Crystal record: BaHfS3 (P63/mmc)

BaHfS3 was built from BaZrSe3 (P63/mmc) by replacing Se by S, then replacing Zr by Hf.

Method
PBE: plane-wave DFT (Quantum ESPRESSO), gave the structure
HSEsol: hybrid DFT (VASP), at the PBE geometry
PET-OMat-S: machine-learned potential, relaxed for itself
r2SCAN: meta-GGA DFT (VASP), at the PBE geometry

Computing times, on virtual CPUs of a shared server
Method | k-points | One run
PBE (Quantum ESPRESSO) | 6×6×5 | 2.3 min on 6 CPUs
r2SCAN (VASP) | 6×6×5 | not given
HSEsol (VASP) | 3×3×3 | not given
PET-OMat-S | n/a | under 1 s on 1 CPU
One run is the wall time to compute the 10-atom cell from scratch, at fixed geometry with those k-points, plus any analysis of its bands, orbitals and charges, which differs between methods.

A machine-learned potential finds that this structure, once disturbed, distorts and gains at least 26 meV per atom. The formation energy's elemental references include the S8 molecule.

Structure
data_BaHfS3
_symmetry_space_group_name_H-M 'P63/mmc'
_symmetry_Int_Tables_number 194
_cell_length_a 6.916
_cell_length_b 6.916
_cell_length_c 6.2
_cell_angle_alpha 90
_cell_angle_beta 90
_cell_angle_gamma 120
loop_
_atom_site_label
_atom_site_fract_x
_atom_site_fract_y
_atom_site_fract_z
S1 0.1686 0.3371 0.25
Hf1 0 0 0
Ba1 0.6667 0.3333 0.25

Stability
At 0 K, PET-OMat-S finds it unstable against strain.

Properties
Method | Band gap (eV) | Formation energy (eV/atom) | Volume per atom (Å³)
PBE | 0.21 | −1.815 | 25.68
HSEsol | 0.84 | n/a | n/a
PET-OMat-S | n/a | −1.790 | 25.77
r2SCAN | 0.49 | n/a | n/a

The PBE gap is so narrow that the bands may be crossed or inverted.

Experiment
A sample of this composition has been made, with a cell that fits Pnma (Romagnoli et al., 2025).